Relaxed structures: LiBO2

In LiBO2, one B atom in 8 was replaced by Si or Co. All runs used one cell of 32 atoms, in which the atoms and the lattice relaxed.

Si substituting for B in LiBO2 (I-42d), 1 in 8, spin-polarized, relaxed in PBEsol (VASP):
{"group": "I-4", "cell": {"a": 6.013, "c": 13.516}, "sites": [["B", "2a", 0, 0, 0], ["B", "2b", 0, 0, 0.5], ["B", "2c", 0, 0.5, 0.25], ["B", "8g", 0.2339, 0.2576, 0.3802], ["Li", "4e", 0, 0, 0.2414], ["Li", "4f", 0, 0.5, 0.5121], ["Li", "8g", 0.2374, 0.2551, 0.1146], ["O", "8g", 0.0402, 0.2126, 0.4444], ["O", "8g", 0.0468, 0.7311, 0.6775], ["O", "8g", 0.0475, 0.6964, 0.1854], ["O", "8g", 0.0574, 0.198, 0.9386], ["Si", "2d", 0, 0.5, 0.75]]}

Co substituting for B in LiBO2 (I-42d), 1 in 8, spin-polarized, relaxed in PBEsol (VASP):
{"group": "I-4", "cell": {"a": 5.963, "c": 13.694}, "sites": [["B", "2a", 0, 0, 0], ["B", "2b", 0, 0, 0.5], ["B", "2c", 0, 0.5, 0.25], ["B", "8g", 0.2322, 0.2561, 0.3817], ["Co", "2d", 0, 0.5, 0.75], ["Li", "4e", 0, 0, 0.2463], ["Li", "4f", 0, 0.5, 0.5157], ["Li", "8g", 0.2376, 0.2551, 0.1158], ["O", "8g", 0.0372, 0.2168, 0.4461], ["O", "8g", 0.043, 0.7392, 0.6704], ["O", "8g", 0.05, 0.6985, 0.1866], ["O", "8g", 0.0556, 0.1979, 0.938]]}

Co substituting for B in LiBO2 (I-42d), 1 in 8, spin-polarized, relaxed in r2SCAN (VASP):
{"group": "I-4", "cell": {"a": 5.958, "c": 13.718}, "sites": [["B", "2a", 0, 0, 0], ["B", "2b", 0, 0, 0.5], ["B", "2c", 0, 0.5, 0.25], ["B", "8g", 0.232, 0.2556, 0.3818], ["Co", "2d", 0, 0.5, 0.75], ["Li", "4e", 0, 0, 0.2468], ["Li", "4f", 0, 0.5, 0.5161], ["Li", "8g", 0.2368, 0.2556, 0.115], ["O", "8g", 0.0376, 0.2169, 0.4462], ["O", "8g", 0.0425, 0.7391, 0.6702], ["O", "8g", 0.0503, 0.6984, 0.1866], ["O", "8g", 0.0556, 0.1977, 0.938]]}
